Relaxed structures: InGa7P8

One point defect at a time was put into InGa7P8: P vacancy (site 2 of 4); Ga vacancy (site 2 of 4); Ga vacancy (site 4 of 4). The perfect cell has 32 atoms. Its lattice was held, and the atoms relaxed.

InGa7P8 (Amm2), relaxed in PBEsol (our DFT code):
{"group": "Amm2", "cell": {"a": 7.774, "b": 7.771, "c": 10.977}, "sites": [["Ga", "2a", 0, 0, 0.4993], ["Ga", "2b", 0.5, 0, 0.0004], ["Ga", "2b", 0.5, 0, 0.5002], ["Ga", "8f", 0.2542, 0.2496, 0.7501], ["In", "2a", 0, 0, 0.0002], ["P", "4c", 0.25, 0, 0.6247], ["P", "4c", 0.2635, 0, 0.1305], ["P", "4d", 0, 0.2385, 0.3674], ["P", "4e", 0.5, 0.2482, 0.8772]]}

A neutral P vacancy (site 2 of 4) in InGa7P8 (Amm2), 32-atom cell, relaxed in PBEsol (our DFT code):
31
Lattice="0 -7.7705 0 7.7744 0 0 0 0 10.9769" pbc="T T T"
Ga 0 -3.918 0.003
Ga 3.887 -3.913 0.001
In 0 -0.032 0.034
Ga 3.887 -0.07 0.051
P 1.944 -3.953 1.382
P 5.83 -3.953 1.382
P 2.022 -0.123 1.517
P 5.753 -0.123 1.517
Ga 1.982 -5.898 2.753
Ga 5.793 -5.898 2.753
Ga 1.926 -2.091 2.881
Ga 5.848 -2.091 2.881
P 0 -5.801 4.04
P 3.887 -5.804 4.154
P 3.887 -1.996 4.188
In 0 -3.301 4.948
Ga 3.887 -7.766 5.458
Ga 3.887 -3.892 5.575
Ga 0 -7.429 5.689
P 1.893 -3.85 6.777
P 5.881 -3.85 6.777
P 1.973 -0.005 6.884
P 5.802 -0.005 6.884
Ga 1.947 -5.76 8.196
Ga 5.827 -5.76 8.196
Ga 1.958 -1.999 8.218
Ga 5.816 -1.999 8.218
P 0 -5.771 9.535
P 0 -2.054 9.537
P 3.887 -5.862 9.603
P 3.887 -1.968 9.611

A neutral P vacancy (site 2 of 4) in InGa7P8 (Amm2), 32-atom cell, relaxed in r2SCAN (VASP):
31
Lattice="0 -7.7852 0 7.789 0 0 0 0 11.0104" pbc="T T T"
Ga 0 -3.928 0.003
Ga 3.894 -3.922 0
In 0 -0.032 0.033
Ga 3.894 -0.07 0.051
P 1.951 -3.961 1.384
P 5.838 -3.961 1.384
P 2.027 -0.119 1.517
P 5.762 -0.119 1.517
Ga 1.99 -5.91 2.76
Ga 5.799 -5.91 2.76
Ga 1.943 -2.092 2.881
Ga 5.846 -2.092 2.881
P 0 -5.827 4.044
P 3.894 -5.82 4.168
P 3.894 -1.998 4.2
In 0 -3.319 4.963
Ga 3.894 -7.781 5.48
Ga 3.894 -3.897 5.586
Ga 0 -7.418 5.722
P 1.909 -3.857 6.805
P 5.88 -3.857 6.805
P 1.973 -0.003 6.906
P 5.816 -0.003 6.906
Ga 1.953 -5.77 8.223
Ga 5.836 -5.77 8.223
Ga 1.959 -2.006 8.247
Ga 5.83 -2.006 8.247
P 3.894 -5.873 9.633
P 0 -5.781 9.563
P 0 -2.061 9.569
P 3.894 -1.971 9.642

A neutral Ga vacancy (site 2 of 4) in InGa7P8 (Amm2), 32-atom cell, relaxed in PBEsol (our DFT code):
{"group": "Pmm2", "cell": {"a": 7.771, "b": 7.774, "c": 10.977}, "sites": [["Ga", "1b", 0, 0.5, 0.4943], ["Ga", "1b", 0, 0.5, 0.9992], ["Ga", "1c", 0.5, 0, 0.9982], ["Ga", "1d", 0.5, 0.5, 0.0059], ["Ga", "1d", 0.5, 0.5, 0.499], ["Ga", "4i", 0.2479, 0.2452, 0.2538], ["Ga", "4i", 0.2485, 0.2555, 0.7471], ["In", "1a", 0, 0, 0.9986], ["In", "1c", 0.5, 0, 0.4919], ["P", "2e", 0.212, 0, 0.3779], ["P", "2e", 0.2614, 0, 0.8651], ["P", "2f", 0.2515, 0.5, 0.8789], ["P", "2f", 0.2527, 0.5, 0.3738], ["P", "2g", 0, 0.2581, 0.6243], ["P", "2g", 0, 0.263, 0.1297], ["P", "2h", 0.5, 0.2459, 0.1274], ["P", "2h", 0.5, 0.2615, 0.6277]]}

A neutral Ga vacancy (site 2 of 4) in InGa7P8 (Amm2), 32-atom cell, relaxed in r2SCAN (VASP):
{"group": "Pmm2", "cell": {"a": 7.785, "b": 7.789, "c": 11.01}, "sites": [["Ga", "1b", 0, 0.5, 0.0002], ["Ga", "1b", 0, 0.5, 0.4945], ["Ga", "1c", 0.5, 0, 0.9982], ["Ga", "1d", 0.5, 0.5, 0.0045], ["Ga", "1d", 0.5, 0.5, 0.4995], ["Ga", "4i", 0.2487, 0.2478, 0.2522], ["Ga", "4i", 0.2494, 0.2559, 0.7484], ["In", "1a", 0, 0, 0.9987], ["In", "1c", 0.5, 0, 0.495], ["P", "2e", 0.222, 0, 0.3726], ["P", "2e", 0.2614, 0, 0.8656], ["P", "2f", 0.2509, 0.5, 0.8797], ["P", "2f", 0.2528, 0.5, 0.3743], ["P", "2g", 0, 0.2621, 0.6276], ["P", "2g", 0, 0.263, 0.1296], ["P", "2h", 0.5, 0.2472, 0.1258], ["P", "2h", 0.5, 0.2626, 0.6288]]}

A neutral Ga vacancy (site 4 of 4) in InGa7P8 (Amm2), 32-atom cell, relaxed in PBEsol (our DFT code):
{"group": "Pmm2", "cell": {"a": 7.771, "b": 7.774, "c": 10.977}, "sites": [["Ga", "1a", 0, 0, 0.4991], ["Ga", "1b", 0, 0.5, 0.5017], ["Ga", "1c", 0.5, 0, 0.0012], ["Ga", "1d", 0.5, 0.5, 0.5029], ["Ga", "1d", 0.5, 0.5, 0.9972], ["Ga", "4i", 0.2422, 0.2588, 0.2446], ["Ga", "4i", 0.2479, 0.2579, 0.7554], ["In", "1a", 0, 0, 0.0106], ["In", "1c", 0.5, 0, 0.4954], ["P", "2e", 0.2345, 0, 0.3621], ["P", "2e", 0.2587, 0, 0.8705], ["P", "2f", 0.2368, 0.5, 0.8848], ["P", "2f", 0.2516, 0.5, 0.3783], ["P", "2g", 0, 0.2492, 0.6261], ["P", "2g", 0, 0.2992, 0.1165], ["P", "2h", 0.5, 0.2519, 0.1252], ["P", "2h", 0.5, 0.261, 0.6322]]}

A neutral Ga vacancy (site 4 of 4) in InGa7P8 (Amm2), 32-atom cell, relaxed in r2SCAN (VASP):
{"group": "Pmm2", "cell": {"a": 7.785, "b": 7.789, "c": 11.01}, "sites": [["Ga", "1a", 0, 0, 0.5003], ["Ga", "1b", 0, 0.5, 0.5014], ["Ga", "1c", 0.5, 0, 0.0001], ["Ga", "1d", 0.5, 0.5, 0.0052], ["Ga", "1d", 0.5, 0.5, 0.5012], ["Ga", "4i", 0.2428, 0.2573, 0.2459], ["Ga", "4i", 0.2499, 0.2557, 0.7538], ["In", "1a", 0, 0, 0.0065], ["In", "1c", 0.5, 0, 0.4949], ["P", "2e", 0.2343, 0, 0.3642], ["P", "2e", 0.2601, 0, 0.8697], ["P", "2f", 0.2512, 0.5, 0.3779], ["P", "2f", 0.2532, 0.5, 0.8799], ["P", "2g", 0, 0.2503, 0.6267], ["P", "2g", 0, 0.2869, 0.1202], ["P", "2h", 0.5, 0.2492, 0.1272], ["P", "2h", 0.5, 0.261, 0.6298]]}
